Relaxed structures: InP

Films of InP were cut with (10-10) or (11-20) faces. Each has the bulk's composition, and bare surfaces. The in-plane lattice was held at the bulk's, and all atoms relaxed.

The (10-10) surface of InP (P63mc), 14.5 Å film, relaxed in PBE (VASP):
16
Lattice="6.9011 0 0 0 4.2066 0 0 0 25.1184" pbc="T T F"
P 6.044 2.103 6.224
In 3.704 2.103 7.018
In 6.688 0 7.574
P 2.43 0 7.717
P 5.907 0 10.077
In 3.319 0 10.186
In 6.741 2.103 11.303
P 2.433 2.103 11.374
P 5.884 2.103 13.744
In 3.291 2.103 13.815
In 6.769 0 14.932
P 2.457 0 15.041
P 5.88 0 17.402
In 3.238 0 17.545
In 0.253 2.103 18.101
P 2.593 2.103 18.895

The (11-20) surface of InP (P63mc), 14.7 Å film, relaxed in PBE (VASP):
28
Lattice="6.9011 0 0 0 7.286 0 0 0 25.5938" pbc="T T F"
P 5.98 1.342 6.288
P 2.529 5.944 6.288
In 3.604 0.841 6.943
In 0.154 6.445 6.943
In 6.75 2.409 8.508
In 3.3 4.877 8.508
P 2.455 2.432 8.586
P 5.905 4.854 8.586
In 3.314 1.216 10.714
P 5.907 1.224 10.672
P 2.456 6.062 10.672
In 6.764 6.07 10.714
P 2.442 2.439 12.797
In 6.754 2.413 12.797
P 5.892 4.847 12.797
In 3.304 4.873 12.797
In 3.314 1.216 14.88
P 5.907 1.224 14.922
P 2.456 6.062 14.922
In 6.764 6.07 14.88
P 2.455 2.432 17.008
P 5.905 4.854 17.008
In 6.75 2.409 17.086
In 3.3 4.877 17.086
In 3.604 0.841 18.651
In 0.154 6.445 18.651
P 5.98 1.342 19.306
P 2.529 5.944 19.306
